Relaxed structures: Ca2ZnCd3Ga2Al2

Shear strain was applied to Ca2ZnCd3Ga2Al2 between [001] and [010]. The strain is the decrease of the right angle between them, in hundredths of a radian. Indices refer to the conventional cell of the ordered crystal (C2). Only the atoms relaxed in the strained cells.

Ca2ZnCd3Ga2Al2 (C2), relaxed in r2SCAN (our DFT code):
{"group": "C2", "cell": {"a": 6.054, "b": 11.698, "c": 6.056, "beta": 90.51}, "sites": [["Al", "4c", 0.2464, 0.2452, 0.7587], ["Ca", "2a", 0, 0.0032, 0], ["Ca", "2b", 0, 0.506, 0.5], ["Cd", "2b", 0, 0.8931, 0.5], ["Cd", "4c", 0.2453, 0.2475, 0.2383], ["Ga", "2a", 0, 0.603, 0], ["Ga", "2b", 0, 0.1138, 0.5], ["Zn", "2a", 0, 0.3936, 0]]}

Ca2ZnCd3Ga2Al2 (C2), relaxed in PBEsol (our DFT code):
{"group": "C2", "cell": {"a": 5.989, "b": 11.674, "c": 5.991, "beta": 90.44}, "sites": [["Al", "4c", 0.2469, 0.2462, 0.7581], ["Ca", "2a", 0, 0.0036, 0], ["Ca", "2b", 0, 0.5056, 0.5], ["Cd", "2b", 0, 0.8937, 0.5], ["Cd", "4c", 0.2458, 0.2472, 0.239], ["Ga", "2a", 0, 0.6021, 0], ["Ga", "2b", 0, 0.1127, 0.5], ["Zn", "2a", 0, 0.3936, 0]]}

Ca2ZnCd3Ga2Al2 (C2), relaxed in N12 (VASP):
{"group": "C2", "cell": {"a": 5.967, "b": 11.773, "c": 5.958, "beta": 90.23}, "sites": [["Al", "4c", 0.2481, 0.244, 0.7567], ["Ca", "2a", 0, 0.005, 0], ["Ca", "2b", 0, 0.5072, 0.5], ["Cd", "2b", 0, 0.8952, 0.5], ["Cd", "4c", 0.2464, 0.2475, 0.2394], ["Ga", "2a", 0, 0.6012, 0], ["Ga", "2b", 0, 0.1122, 0.5], ["Zn", "2a", 0, 0.3941, 0]]}

Ca2ZnCd3Ga2Al2 (C2), relaxed in r2SCAN+D4 (our DFT code):
{"group": "C2", "cell": {"a": 6.028, "b": 11.663, "c": 6.027, "beta": 90.5}, "sites": [["Al", "4c", 0.2465, 0.2453, 0.7586], ["Ca", "2a", 0, 0.0032, 0], ["Ca", "2b", 0, 0.5058, 0.5], ["Cd", "2b", 0, 0.8933, 0.5], ["Cd", "4c", 0.2454, 0.2474, 0.2384], ["Ga", "2a", 0, 0.6028, 0], ["Ga", "2b", 0, 0.1136, 0.5], ["Zn", "2a", 0, 0.3938, 0]]}

Ca2ZnCd3Ga2Al2 (C2), relaxed in HSE06 (our DFT code):
{"group": "C2", "cell": {"a": 6.085, "b": 11.887, "c": 6.056, "beta": 90.31}, "sites": [["Al", "4c", 0.2473, 0.2434, 0.7572], ["Ca", "2a", 0, 0.0047, 0], ["Ca", "2b", 0, 0.5066, 0.5], ["Cd", "2b", 0, 0.8939, 0.5], ["Cd", "4c", 0.2453, 0.2476, 0.2392], ["Ga", "2a", 0, 0.6034, 0], ["Ga", "2b", 0, 0.1128, 0.5], ["Zn", "2a", 0, 0.3946, 0]]}

Ca2ZnCd3Ga2Al2 (C2), relaxed in WC (SIESTA):
{"group": "C2", "cell": {"a": 5.987, "b": 11.729, "c": 5.986, "beta": 90.4}, "sites": [["Al", "4c", 0.2469, 0.2465, 0.758], ["Ca", "2a", 0, 0.0028, 0], ["Ca", "2b", 0, 0.5045, 0.5], ["Cd", "2b", 0, 0.8942, 0.5], ["Cd", "4c", 0.246, 0.2478, 0.2392], ["Ga", "2a", 0, 0.6019, 0], ["Ga", "2b", 0, 0.1126, 0.5], ["Zn", "2a", 0, 0.3933, 0]]}

Ca2ZnCd3Ga2Al2 (C2), +0.75% shear strain between [001] and [010], relaxed in r2SCAN (our DFT code):
10
Lattice="-0.0927 -0.0005 -6.0537 6.0567 0.0228 -0.0411 0.0245 -5.8479 3.027" pbc="T T T"
Cd 1.363 -2.948 -4.527
Ca 5.987 -5.788 -3.069
Zn 6.004 -1.222 -3.066
Ga 2.968 -4.506 -3.046
Cd 4.579 -2.936 -1.579
Al 1.426 -2.976 -1.541
Ca 3.009 -5.767 -0.021
Ga -0.016 -4.644 0.001
Cd 3.021 -1.239 -0.02
Al 4.607 -2.963 1.508

Ca2ZnCd3Ga2Al2 (C2), +0.75% shear strain between [001] and [010], relaxed in PBEsol (our DFT code):
10
Lattice="-0.0892 -0.0005 -5.988 5.9909 0.0227 -0.0431 0.023 -5.8369 2.9942" pbc="T T T"
Cd 1.354 -2.947 -4.481
Ca 5.923 -5.773 -3.038
Ga 2.937 -4.51 -3.014
Zn 5.94 -1.219 -3.036
Cd 4.526 -2.934 -1.56
Al 1.415 -2.958 -1.522
Ca 2.977 -5.76 -0.022
Ga -0.015 -4.645 0.001
Cd 2.988 -1.23 -0.021
Al 4.553 -2.946 1.487

Ca2ZnCd3Ga2Al2 (C2), +0.75% shear strain between [001] and [010], relaxed in N12 (VASP):
10
Lattice="-0.0747 -0.0005 -5.967 5.9589 0.0229 -0.057 0.0158 -5.8854 2.9837" pbc="T T T"
Ca 5.898 -5.803 -3.044
Ga 2.928 -4.553 -3.009
Zn 5.916 -1.224 -3.042
Cd 4.502 -2.952 -1.561
Al 1.419 -3.008 -1.513
Ca 2.963 -5.789 -0.026
Ga -0.015 -4.694 -0.002
Cd 2.971 -1.222 -0.024
Cd 1.434 -2.968 1.494
Al 4.516 -2.999 1.464

Ca2ZnCd3Ga2Al2 (C2), +0.75% shear strain between [001] and [010], relaxed in HSE06 (our DFT code):
10
Lattice="-0.0825 -0.0005 -6.085 6.0552 0.0231 -0.0515 0.0194 -5.9431 3.0427" pbc="T T T"
Cd 1.376 -2.995 -4.553
Ca 5.99 -5.865 -3.095
Ga 2.972 -4.592 -3.066
Zn 6.009 -1.23 -3.093
Cd 4.575 -2.982 -1.595
Al 1.438 -3.044 -1.545
Ca 3.009 -5.853 -0.026
Ga -0.016 -4.714 0.001
Cd 3.021 -1.25 -0.024
Al 4.593 -3.033 1.503

Ca2ZnCd3Ga2Al2 (C2), +1.5% shear strain between [001] and [010], relaxed in r2SCAN (our DFT code):
10
Lattice="-0.0927 -0.001 -6.0537 6.0567 0.0455 -0.0411 0.0026 -5.8477 3.0271" pbc="T T T"
Cd 1.352 -2.943 -4.533
Al 4.502 -2.947 -4.541
Ca 5.963 -5.766 -3.07
Zn 5.998 -1.199 -3.065
Ga 2.954 -4.495 -3.045
Cd 4.568 -2.918 -1.584
Al 1.415 -2.971 -1.536
Ca 2.99 -5.755 -0.022
Ga -0.032 -4.644 0.002
Cd 3.014 -1.228 -0.019

Ca2ZnCd3Ga2Al2 (C2), +1.5% shear strain between [001] and [010], relaxed in PBEsol (our DFT code):
10
Lattice="-0.0892 -0.001 -5.988 5.9909 0.0454 -0.0431 0.0013 -5.8366 2.9943" pbc="T T T"
Al 4.453 -2.93 -4.497
Ca 5.899 -5.751 -3.039
Ga 2.923 -4.499 -3.013
Zn 5.933 -1.197 -3.035
Cd 4.515 -2.917 -1.565
Al 1.403 -2.953 -1.517
Ca 2.958 -5.748 -0.022
Ga -0.031 -4.645 0.002
Cd 2.98 -1.218 -0.02
Cd 1.432 -2.941 1.502

Ca2ZnCd3Ga2Al2 (C2), +1.5% shear strain between [001] and [010], relaxed in N12 (VASP):
10
Lattice="-0.0747 -0.001 -5.967 5.9589 0.0458 -0.057 -0.0057 -5.8851 2.9839" pbc="T T T"
Ca 5.874 -5.781 -3.046
Ga 2.914 -4.541 -3.007
Zn 5.912 -1.202 -3.041
Cd 4.491 -2.933 -1.566
Al 1.407 -3.002 -1.509
Ca 2.946 -5.777 -0.026
Ga -0.03 -4.694 -0.002
Cd 2.963 -1.211 -0.022
Cd 1.422 -2.964 1.489
Al 4.504 -2.982 1.468

Ca2ZnCd3Ga2Al2 (C2), +1.5% shear strain between [001] and [010], relaxed in HSE06 (our DFT code):
10
Lattice="-0.0825 -0.001 -6.085 6.0552 0.0463 -0.0515 -0.0025 -5.9428 3.0429" pbc="T T T"
Cd 1.365 -2.991 -4.559
Ca 5.967 -5.842 -3.096
Ga 2.958 -4.58 -3.064
Zn 6.004 -1.207 -3.092
Cd 4.564 -2.964 -1.6
Al 1.426 -3.039 -1.541
Ca 2.99 -5.841 -0.026
Ga -0.032 -4.714 0.002
Cd 3.013 -1.238 -0.023
Al 4.581 -3.015 1.507

Ca2ZnCd3Ga2Al2 (C2), +2.25% shear strain between [001] and [010], relaxed in r2SCAN (our DFT code):
10
Lattice="-0.0927 -0.0015 -6.0537 6.0567 0.0683 -0.0411 -0.0193 -5.8474 3.0273" pbc="T T T"
Al 4.491 -2.93 -4.537
Ca 5.939 -5.744 -3.071
Zn 5.992 -1.177 -3.063
Ga 2.939 -4.483 -3.044
Cd 4.557 -2.901 -1.59
Al 1.403 -2.966 -1.532
Ca 2.971 -5.743 -0.022
Ga -0.047 -4.644 0.004
Cd 3.007 -1.216 -0.019
Cd 1.434 -2.936 1.515

Ca2ZnCd3Ga2Al2 (C2), +2.25% shear strain between [001] and [010], relaxed in PBEsol (our DFT code):
10
Lattice="-0.0892 -0.0015 -5.988 5.9909 0.0682 -0.0431 -0.0203 -5.8364 2.9945" pbc="T T T"
Al 4.441 -2.913 -4.493
Ca 5.876 -5.729 -3.04
Ga 2.909 -4.487 -3.012
Zn 5.927 -1.175 -3.033
Cd 4.504 -2.9 -1.571
Al 1.392 -2.948 -1.513
Ca 2.939 -5.737 -0.022
Ga -0.046 -4.645 0.003
Cd 2.973 -1.207 -0.019
Cd 1.422 -2.935 1.496

Ca2ZnCd3Ga2Al2 (C2), +2.25% shear strain between [001] and [010], relaxed in N12 (VASP):
10
Lattice="-0.0747 -0.0015 -5.967 5.9589 0.0687 -0.057 -0.0272 -5.8849 2.9841" pbc="T T T"
Ca 5.85 -5.759 -3.048
Ga 2.901 -4.53 -3.005
Zn 5.907 -1.179 -3.04
Cd 4.479 -2.914 -1.571
Al 1.395 -2.996 -1.505
Ca 2.929 -5.765 -0.025
Ga -0.045 -4.694 -0.002
Cd 2.955 -1.199 -0.02
Cd 1.411 -2.959 1.484
Al 4.492 -2.966 1.472

Ca2ZnCd3Ga2Al2 (C2), +2.25% shear strain between [001] and [010], relaxed in r2SCAN+D4 (our DFT code):
10
Lattice="-0.0926 -0.0015 -6.0277 6.0272 0.0681 -0.0406 -0.019 -5.8308 3.0143" pbc="T T T"
Al 4.468 -2.919 -4.518
Ca 5.91 -5.727 -3.057
Ga 2.925 -4.473 -3.031
Zn 5.963 -1.172 -3.049
Cd 4.534 -2.895 -1.582
Al 1.397 -2.955 -1.525
Ca 2.957 -5.729 -0.022
Ga -0.047 -4.634 0.004
Cd 2.992 -1.209 -0.019
Cd 1.428 -2.929 1.508

Ca2ZnCd3Ga2Al2 (C2), +2.25% shear strain between [001] and [010], relaxed in HSE06 (our DFT code):
10
Lattice="-0.0825 -0.0015 -6.085 6.0552 0.0694 -0.0515 -0.0244 -5.9425 3.043" pbc="T T T"
Ca 5.944 -5.82 -3.097
Ga 2.943 -4.568 -3.063
Zn 5.998 -1.185 -3.09
Cd 4.553 -2.946 -1.606
Al 1.414 -3.034 -1.537
Ca 2.971 -5.829 -0.027
Ga -0.048 -4.714 0.004
Cd 3.007 -1.227 -0.022
Cd 1.436 -2.984 1.52
Al 4.569 -2.997 1.511

Ca2ZnCd3Ga2Al2 (C2), +2.25% shear strain between [001] and [010], relaxed in WC (SIESTA):
10
Lattice="-0.0874 -0.0015 -5.9863 5.9859 0.0685 -0.0448 -0.0212 -5.8643 2.9936" pbc="T T T"
Al 4.439 -2.922 -4.494
Ca 5.87 -5.766 -3.041
Ga 2.91 -4.51 -3.01
Zn 5.923 -1.185 -3.037
Cd 4.5 -2.905 -1.569
Al 1.393 -2.957 -1.514
Ca 2.934 -5.776 -0.022
Ga -0.047 -4.67 0.002
Cd 2.969 -1.206 -0.019
Cd 1.423 -2.944 1.494
